Monoclinic Hf2TiSnS8 from first principles

The starting structure is that of SnS2 (P-3m1), with 1/2 of the Sn replaced by Hf and 1/4 of the Sn replaced by Ti in one ordered arrangement.

Method
VASP relaxed the cell in PBE+D3(BJ), with PBE PAW potentials (S, Ti_sv, Sn_d, Hf_pv), a 450 eV cutoff, Gaussian smearing of 0.02 eV. That geometry also served for the hybrid HSE06 (VASP). A copy was also relaxed with the machine-learned potential PET-OMAD-S+D3(BJ).

Computing times, on virtual CPUs of a shared server
Method | k-points | One run
PBE+D3(BJ) (VASP) | 3×8×3 | 3.6 min on 2 CPUs
HSE06 (VASP) | 2×4×2 | 5.5 min on 12 CPUs
PET-OMAD-S+D3(BJ) | n/a | under 1 s on 1 CPU
One run is the wall time to compute the 12-atom cell from scratch, at fixed geometry with those k-points, plus any analysis of its bands, orbitals and charges, which differs between methods.

The formation energy's elemental references include the S8 molecule.

Properties
Property | PBE+D3(BJ) | HSE06 | PET-OMAD-S+D3(BJ)
Band gap (eV) | 0.15 | 0.87 | n/a
Formation energy (eV/atom) | −1.293 | n/a | −1.341
Volume per atom (Å³) | 21.11 | n/a | 19.73
Bulk modulus (GPa) | n/a | n/a | 47

Stability
At 0 K, PET-OMAD-S+D3(BJ) finds no imaginary vibration in a supercell of 24 atoms.

Structure
The crystal is monoclinic (P2/m). Its primitive cell in extended XYZ format, in Å:
12
Lattice="8.366 0 -0.2307 0 3.562 0 -0.4089 0 8.5136" pbc="T T T"
S 4.215 1.781 6.007
S 3.742 1.781 2.276
S 6.358 0 3.783
S 5.823 0 0.28
S 0.214 1.781 1.67
S 7.743 1.781 6.613
S 2.134 0 8.003
S 1.599 0 4.5
Ti 4.183 1.781 -0.115
Sn -0.204 1.781 4.257
Hf 5.974 0 6.371
Hf 1.983 0 1.911

Hf has 6 S at 2.49 to 2.62 Å; Ti has 6 S at 2.43 to 2.45 Å; Sn has 6 S at 2.55 to 2.62 Å.